Relaxed structures: Hg2Zn4S5Se

Biaxial strain was applied to Hg2Zn4S5Se in the (0001) plane. Positive strain is tensile. Indices refer to the conventional cell of the ordered crystal (R3m). The atoms and the rest of the lattice relaxed, so that the only stress is the imposed one.

Hg2Zn4S5Se (R3m), relaxed in PBEsol (our DFT code):
{"group": "R3m", "cell": {"a": 3.926, "c": 58.396}, "sites": [["Hg", "3a", 0, 0, 0.5594], ["Hg", "3a", 0, 0, 0.7758], ["S", "3a", 0, 0, 0.0394], ["S", "3a", 0, 0, 0.2076], ["S", "3a", 0, 0, 0.3207], ["S", "3a", 0, 0, 0.4242], ["S", "3a", 0, 0, 0.6023], ["Se", "3a", 0, 0, 0.8204], ["Zn", "3a", 0, 0, 0.1683], ["Zn", "3a", 0, 0, 0.281], ["Zn", "3a", 0, 0, 0.3847], ["Zn", "3a", 0, 0, 0.9996]]}

Hg2Zn4S5Se (R3m), relaxed in r2SCAN (our DFT code):
{"group": "R3m", "cell": {"a": 3.949, "c": 58.895}, "sites": [["Hg", "3a", 0, 0, 0.2241], ["Hg", "3a", 0, 0, 0.4405], ["S", "3a", 0, 0, 0.3977], ["S", "3a", 0, 0, 0.576], ["S", "3a", 0, 0, 0.6794], ["S", "3a", 0, 0, 0.7925], ["S", "3a", 0, 0, 0.9607], ["Se", "3a", 0, 0, 0.1795], ["Zn", "3a", 0, 0, 0.0003], ["Zn", "3a", 0, 0, 0.6153], ["Zn", "3a", 0, 0, 0.7189], ["Zn", "3a", 0, 0, 0.8317]]}

Hg2Zn4S5Se (R3m), relaxed in CAM-B3LYP (our DFT code):
{"group": "R3m", "cell": {"a": 3.981, "c": 59.041}, "sites": [["Hg", "3a", 0, 0, 0.2242], ["Hg", "3a", 0, 0, 0.4411], ["S", "3a", 0, 0, 0.3981], ["S", "3a", 0, 0, 0.5753], ["S", "3a", 0, 0, 0.6795], ["S", "3a", 0, 0, 0.7923], ["S", "3a", 0, 0, 0.9605], ["Se", "3a", 0, 0, 0.1796], ["Zn", "3a", 0, 0, 0.0002], ["Zn", "3a", 0, 0, 0.6149], ["Zn", "3a", 0, 0, 0.7192], ["Zn", "3a", 0, 0, 0.8318]]}

Hg2Zn4S5Se (R3m), relaxed in LDA (CP2K):
{"group": "R3m", "cell": {"a": 3.889, "c": 57.974}, "sites": [["Hg", "3a", 0, 0, 0.2241], ["Hg", "3a", 0, 0, 0.4405], ["S", "3a", 0, 0, 0.3976], ["S", "3a", 0, 0, 0.576], ["S", "3a", 0, 0, 0.6793], ["S", "3a", 0, 0, 0.7924], ["S", "3a", 0, 0, 0.9607], ["Se", "3a", 0, 0, 0.1796], ["Zn", "3a", 0, 0, 0.0004], ["Zn", "3a", 0, 0, 0.6153], ["Zn", "3a", 0, 0, 0.719], ["Zn", "3a", 0, 0, 0.8317]]}

Hg2Zn4S5Se (R3m), -1% biaxial strain in the (0001) plane, relaxed in HSE06 (our DFT code):
{"group": "R3m", "cell": {"a": 3.936, "c": 59.304}, "sites": [["Hg", "3a", 0, 0, 0.224], ["Hg", "3a", 0, 0, 0.4407], ["S", "3a", 0, 0, 0.3982], ["S", "3a", 0, 0, 0.5756], ["S", "3a", 0, 0, 0.6796], ["S", "3a", 0, 0, 0.7924], ["S", "3a", 0, 0, 0.9607], ["Se", "3a", 0, 0, 0.1798], ["Zn", "3a", 0, 0, 0.0002], ["Zn", "3a", 0, 0, 0.6149], ["Zn", "3a", 0, 0, 0.7191], ["Zn", "3a", 0, 0, 0.8316]]}

Hg2Zn4S5Se (R3m), -1% biaxial strain in the (0001) plane, relaxed in PBEsol (our DFT code):
{"group": "R3m", "cell": {"a": 3.887, "c": 58.827}, "sites": [["Hg", "3a", 0, 0, 0.5598], ["Hg", "3a", 0, 0, 0.7761], ["S", "3a", 0, 0, 0.0391], ["S", "3a", 0, 0, 0.2075], ["S", "3a", 0, 0, 0.3205], ["S", "3a", 0, 0, 0.4239], ["S", "3a", 0, 0, 0.6022], ["Se", "3a", 0, 0, 0.8202], ["Zn", "3a", 0, 0, 0.1685], ["Zn", "3a", 0, 0, 0.2811], ["Zn", "3a", 0, 0, 0.3848], ["Zn", "3a", 0, 0, 0.9997]]}

Hg2Zn4S5Se (R3m), -1% biaxial strain in the (0001) plane, relaxed in r2SCAN (our DFT code):
{"group": "R3m", "cell": {"a": 3.91, "c": 59.312}, "sites": [["Hg", "3a", 0, 0, 0.2238], ["Hg", "3a", 0, 0, 0.4402], ["S", "3a", 0, 0, 0.3978], ["S", "3a", 0, 0, 0.5762], ["S", "3a", 0, 0, 0.6795], ["S", "3a", 0, 0, 0.7927], ["S", "3a", 0, 0, 0.961], ["Se", "3a", 0, 0, 0.1797], ["Zn", "3a", 0, 0, 0.0002], ["Zn", "3a", 0, 0, 0.6152], ["Zn", "3a", 0, 0, 0.7187], ["Zn", "3a", 0, 0, 0.8315]]}

Hg2Zn4S5Se (R3m), -1% biaxial strain in the (0001) plane, relaxed in CAM-B3LYP (our DFT code):
{"group": "R3m", "cell": {"a": 3.942, "c": 59.426}, "sites": [["Hg", "3a", 0, 0, 0.5592], ["Hg", "3a", 0, 0, 0.7761], ["S", "3a", 0, 0, 0.0393], ["S", "3a", 0, 0, 0.2075], ["S", "3a", 0, 0, 0.3204], ["S", "3a", 0, 0, 0.4244], ["S", "3a", 0, 0, 0.6018], ["Se", "3a", 0, 0, 0.8203], ["Zn", "3a", 0, 0, 0.1683], ["Zn", "3a", 0, 0, 0.281], ["Zn", "3a", 0, 0, 0.3852], ["Zn", "3a", 0, 0, 0.9999]]}

Hg2Zn4S5Se (R3m), -1% biaxial strain in the (0001) plane, relaxed in LDA (CP2K):
{"group": "R3m", "cell": {"a": 3.85, "c": 58.411}, "sites": [["Hg", "3a", 0, 0, 0.2239], ["Hg", "3a", 0, 0, 0.4401], ["S", "3a", 0, 0, 0.3977], ["S", "3a", 0, 0, 0.5762], ["S", "3a", 0, 0, 0.6795], ["S", "3a", 0, 0, 0.7926], ["S", "3a", 0, 0, 0.9609], ["Se", "3a", 0, 0, 0.1798], ["Zn", "3a", 0, 0, 0.0003], ["Zn", "3a", 0, 0, 0.6153], ["Zn", "3a", 0, 0, 0.7188], ["Zn", "3a", 0, 0, 0.8315]]}

Hg2Zn4S5Se (R3m), +1% biaxial strain in the (0001) plane, relaxed in HSE06 (our DFT code):
{"group": "R3m", "cell": {"a": 4.016, "c": 58.487}, "sites": [["Hg", "3a", 0, 0, 0.5587], ["Hg", "3a", 0, 0, 0.7755], ["S", "3a", 0, 0, 0.0398], ["S", "3a", 0, 0, 0.208], ["S", "3a", 0, 0, 0.3208], ["S", "3a", 0, 0, 0.4249], ["S", "3a", 0, 0, 0.602], ["Se", "3a", 0, 0, 0.8205], ["Zn", "3a", 0, 0, 0.1681], ["Zn", "3a", 0, 0, 0.2806], ["Zn", "3a", 0, 0, 0.3849], ["Zn", "3a", 0, 0, 0.9996]]}

Hg2Zn4S5Se (R3m), +1% biaxial strain in the (0001) plane, relaxed in PBEsol (our DFT code):
{"group": "R3m", "cell": {"a": 3.965, "c": 57.971}, "sites": [["Hg", "3a", 0, 0, 0.2245], ["Hg", "3a", 0, 0, 0.441], ["S", "3a", 0, 0, 0.3976], ["S", "3a", 0, 0, 0.5755], ["S", "3a", 0, 0, 0.6792], ["S", "3a", 0, 0, 0.7922], ["S", "3a", 0, 0, 0.9604], ["Se", "3a", 0, 0, 0.1794], ["Zn", "3a", 0, 0, 0.0005], ["Zn", "3a", 0, 0, 0.6153], ["Zn", "3a", 0, 0, 0.7192], ["Zn", "3a", 0, 0, 0.8319]]}

Hg2Zn4S5Se (R3m), +1% biaxial strain in the (0001) plane, relaxed in r2SCAN (our DFT code):
{"group": "R3m", "cell": {"a": 3.989, "c": 58.478}, "sites": [["Hg", "3a", 0, 0, 0.2244], ["Hg", "3a", 0, 0, 0.4409], ["S", "3a", 0, 0, 0.3976], ["S", "3a", 0, 0, 0.5757], ["S", "3a", 0, 0, 0.6792], ["S", "3a", 0, 0, 0.7923], ["S", "3a", 0, 0, 0.9605], ["Se", "3a", 0, 0, 0.1794], ["Zn", "3a", 0, 0, 0.0004], ["Zn", "3a", 0, 0, 0.6153], ["Zn", "3a", 0, 0, 0.7191], ["Zn", "3a", 0, 0, 0.8319]]}

Hg2Zn4S5Se (R3m), +1% biaxial strain in the (0001) plane, relaxed in CAM-B3LYP (our DFT code):
{"group": "R3m", "cell": {"a": 4.021, "c": 58.664}, "sites": [["Hg", "3a", 0, 0, 0.2244], ["Hg", "3a", 0, 0, 0.4414], ["S", "3a", 0, 0, 0.398], ["S", "3a", 0, 0, 0.5751], ["S", "3a", 0, 0, 0.6793], ["S", "3a", 0, 0, 0.7921], ["S", "3a", 0, 0, 0.9603], ["Se", "3a", 0, 0, 0.1794], ["Zn", "3a", 0, 0, 0.0003], ["Zn", "3a", 0, 0, 0.6149], ["Zn", "3a", 0, 0, 0.7193], ["Zn", "3a", 0, 0, 0.832]]}

Hg2Zn4S5Se (R3m), +1% biaxial strain in the (0001) plane, relaxed in LDA (CP2K):
{"group": "R3m", "cell": {"a": 3.928, "c": 57.545}, "sites": [["Hg", "3a", 0, 0, 0.5592], ["Hg", "3a", 0, 0, 0.7756], ["S", "3a", 0, 0, 0.0396], ["S", "3a", 0, 0, 0.2078], ["S", "3a", 0, 0, 0.3208], ["S", "3a", 0, 0, 0.4243], ["S", "3a", 0, 0, 0.6025], ["Se", "3a", 0, 0, 0.8206], ["Zn", "3a", 0, 0, 0.1681], ["Zn", "3a", 0, 0, 0.2808], ["Zn", "3a", 0, 0, 0.3846], ["Zn", "3a", 0, 0, 0.9995]]}

Hg2Zn4S5Se (R3m), +2% biaxial strain in the (0001) plane, relaxed in HSE06 (our DFT code):
{"group": "R3m", "cell": {"a": 4.056, "c": 58.09}, "sites": [["Hg", "3a", 0, 0, 0.5583], ["Hg", "3a", 0, 0, 0.7752], ["S", "3a", 0, 0, 0.04], ["S", "3a", 0, 0, 0.2082], ["S", "3a", 0, 0, 0.3209], ["S", "3a", 0, 0, 0.4252], ["S", "3a", 0, 0, 0.6021], ["Se", "3a", 0, 0, 0.8207], ["Zn", "3a", 0, 0, 0.1679], ["Zn", "3a", 0, 0, 0.2805], ["Zn", "3a", 0, 0, 0.3849], ["Zn", "3a", 0, 0, 0.9995]]}

Hg2Zn4S5Se (R3m), +2% biaxial strain in the (0001) plane, relaxed in PBEsol (our DFT code):
{"group": "R3m", "cell": {"a": 4.004, "c": 57.553}, "sites": [["Hg", "3a", 0, 0, 0.2248], ["Hg", "3a", 0, 0, 0.4413], ["S", "3a", 0, 0, 0.3975], ["S", "3a", 0, 0, 0.5753], ["S", "3a", 0, 0, 0.679], ["S", "3a", 0, 0, 0.792], ["S", "3a", 0, 0, 0.9601], ["Se", "3a", 0, 0, 0.1792], ["Zn", "3a", 0, 0, 0.0005], ["Zn", "3a", 0, 0, 0.6154], ["Zn", "3a", 0, 0, 0.7194], ["Zn", "3a", 0, 0, 0.832]]}

Hg2Zn4S5Se (R3m), +2% biaxial strain in the (0001) plane, relaxed in r2SCAN (our DFT code):
{"group": "R3m", "cell": {"a": 4.029, "c": 58.068}, "sites": [["Hg", "3a", 0, 0, 0.2246], ["Hg", "3a", 0, 0, 0.4412], ["S", "3a", 0, 0, 0.3975], ["S", "3a", 0, 0, 0.5754], ["S", "3a", 0, 0, 0.6791], ["S", "3a", 0, 0, 0.7921], ["S", "3a", 0, 0, 0.9603], ["Se", "3a", 0, 0, 0.1792], ["Zn", "3a", 0, 0, 0.0005], ["Zn", "3a", 0, 0, 0.6154], ["Zn", "3a", 0, 0, 0.7193], ["Zn", "3a", 0, 0, 0.832]]}

Hg2Zn4S5Se (R3m), +2% biaxial strain in the (0001) plane, relaxed in CAM-B3LYP (our DFT code):
{"group": "R3m", "cell": {"a": 4.061, "c": 58.296}, "sites": [["Hg", "3a", 0, 0, 0.2247], ["Hg", "3a", 0, 0, 0.4417], ["S", "3a", 0, 0, 0.398], ["S", "3a", 0, 0, 0.5748], ["S", "3a", 0, 0, 0.6792], ["S", "3a", 0, 0, 0.792], ["S", "3a", 0, 0, 0.9601], ["Se", "3a", 0, 0, 0.1793], ["Zn", "3a", 0, 0, 0.0004], ["Zn", "3a", 0, 0, 0.615], ["Zn", "3a", 0, 0, 0.7194], ["Zn", "3a", 0, 0, 0.8321]]}

Hg2Zn4S5Se (R3m), +2% biaxial strain in the (0001) plane, relaxed in LDA (CP2K):
{"group": "R3m", "cell": {"a": 3.967, "c": 57.122}, "sites": [["Hg", "3a", 0, 0, 0.2247], ["Hg", "3a", 0, 0, 0.4412], ["S", "3a", 0, 0, 0.3974], ["S", "3a", 0, 0, 0.5754], ["S", "3a", 0, 0, 0.679], ["S", "3a", 0, 0, 0.792], ["S", "3a", 0, 0, 0.9602], ["Se", "3a", 0, 0, 0.1792], ["Zn", "3a", 0, 0, 0.0006], ["Zn", "3a", 0, 0, 0.6155], ["Zn", "3a", 0, 0, 0.7194], ["Zn", "3a", 0, 0, 0.832]]}

Hg2Zn4S5Se (R3m), +2% biaxial strain in the (0001) plane, other dimensions held, relaxed in HSE06 (our DFT code):
{"group": "R3m", "cell": {"a": 4.056, "c": 58.894}, "sites": [["Hg", "3a", 0, 0, 0.5585], ["Hg", "3a", 0, 0, 0.7754], ["S", "3a", 0, 0, 0.0398], ["S", "3a", 0, 0, 0.2081], ["S", "3a", 0, 0, 0.3207], ["S", "3a", 0, 0, 0.425], ["S", "3a", 0, 0, 0.6019], ["Se", "3a", 0, 0, 0.8206], ["Zn", "3a", 0, 0, 0.1681], ["Zn", "3a", 0, 0, 0.2806], ["Zn", "3a", 0, 0, 0.3851], ["Zn", "3a", 0, 0, 0.9997]]}

Hg2Zn4S5Se (R3m), +2% biaxial strain in the (0001) plane, other dimensions held, relaxed in PBEsol (our DFT code):
{"group": "R3m", "cell": {"a": 4.004, "c": 58.395}, "sites": [["Hg", "3a", 0, 0, 0.2246], ["Hg", "3a", 0, 0, 0.4412], ["S", "3a", 0, 0, 0.3977], ["S", "3a", 0, 0, 0.5754], ["S", "3a", 0, 0, 0.6792], ["S", "3a", 0, 0, 0.7921], ["S", "3a", 0, 0, 0.9603], ["Se", "3a", 0, 0, 0.1794], ["Zn", "3a", 0, 0, 0.0004], ["Zn", "3a", 0, 0, 0.6152], ["Zn", "3a", 0, 0, 0.7192], ["Zn", "3a", 0, 0, 0.8319]]}

Hg2Zn4S5Se (R3m), +2% biaxial strain in the (0001) plane, other dimensions held, relaxed in r2SCAN (our DFT code):
{"group": "R3m", "cell": {"a": 4.029, "c": 58.895}, "sites": [["Hg", "3a", 0, 0, 0.2245], ["Hg", "3a", 0, 0, 0.4411], ["S", "3a", 0, 0, 0.3977], ["S", "3a", 0, 0, 0.5756], ["S", "3a", 0, 0, 0.6792], ["S", "3a", 0, 0, 0.7923], ["S", "3a", 0, 0, 0.9605], ["Se", "3a", 0, 0, 0.1793], ["Zn", "3a", 0, 0, 0.0003], ["Zn", "3a", 0, 0, 0.6152], ["Zn", "3a", 0, 0, 0.7191], ["Zn", "3a", 0, 0, 0.8319]]}

Hg2Zn4S5Se (R3m), +2% biaxial strain in the (0001) plane, other dimensions held, relaxed in CAM-B3LYP (our DFT code):
{"group": "R3m", "cell": {"a": 4.061, "c": 59.042}, "sites": [["Hg", "3a", 0, 0, 0.2245], ["Hg", "3a", 0, 0, 0.4416], ["S", "3a", 0, 0, 0.3981], ["S", "3a", 0, 0, 0.5749], ["S", "3a", 0, 0, 0.6793], ["S", "3a", 0, 0, 0.7921], ["S", "3a", 0, 0, 0.9602], ["Se", "3a", 0, 0, 0.1794], ["Zn", "3a", 0, 0, 0.0002], ["Zn", "3a", 0, 0, 0.6148], ["Zn", "3a", 0, 0, 0.7193], ["Zn", "3a", 0, 0, 0.832]]}

Hg2Zn4S5Se (R3m), +2% biaxial strain in the (0001) plane, other dimensions held, relaxed in LDA (CP2K):
{"group": "R3m", "cell": {"a": 3.967, "c": 57.975}, "sites": [["Hg", "3a", 0, 0, 0.2245], ["Hg", "3a", 0, 0, 0.441], ["S", "3a", 0, 0, 0.3976], ["S", "3a", 0, 0, 0.5756], ["S", "3a", 0, 0, 0.6792], ["S", "3a", 0, 0, 0.7922], ["S", "3a", 0, 0, 0.9604], ["Se", "3a", 0, 0, 0.1794], ["Zn", "3a", 0, 0, 0.0005], ["Zn", "3a", 0, 0, 0.6153], ["Zn", "3a", 0, 0, 0.7192], ["Zn", "3a", 0, 0, 0.8318]]}
